Relaxed structures: MgLiSn

A uniaxial stress strained MgLiSn along [111]. Positive strain is tensile. The atoms and the rest of the lattice relaxed, so that the only stress is the imposed one.

MgLiSn (F-43m), +1% uniaxial strain along [111], relaxed in PBEsol (Quantum ESPRESSO):
{"group": "R3m", "cell": {"a": 4.474, "c": 11.097}, "sites": [["Li", "3a", 0, 0, 0.0001], ["Mg", "3a", 0, 0, 0.2488], ["Sn", "3a", 0, 0, 0.7511]]}

MgLiSn (F-43m), +2% uniaxial strain along [111], relaxed in PBEsol (Quantum ESPRESSO):
{"group": "R3m", "cell": {"a": 4.463, "c": 11.207}, "sites": [["Li", "3a", 0, 0, 0.0002], ["Mg", "3a", 0, 0, 0.2477], ["Sn", "3a", 0, 0, 0.7522]]}

MgLiSn (F-43m), +3% uniaxial strain along [111], relaxed in PBEsol (Quantum ESPRESSO):
{"group": "R3m", "cell": {"a": 4.45, "c": 11.316}, "sites": [["Li", "3a", 0, 0, 0.0002], ["Mg", "3a", 0, 0, 0.2465], ["Sn", "3a", 0, 0, 0.7533]]}

MgLiSn (F-43m), +3% uniaxial strain along [111], other dimensions held, relaxed in PBEsol (Quantum ESPRESSO):
{"group": "R3m", "cell": {"a": 4.485, "c": 11.316}, "sites": [["Li", "3a", 0, 0, 0.9998], ["Mg", "3a", 0, 0, 0.7529], ["Sn", "3a", 0, 0, 0.2473]]}
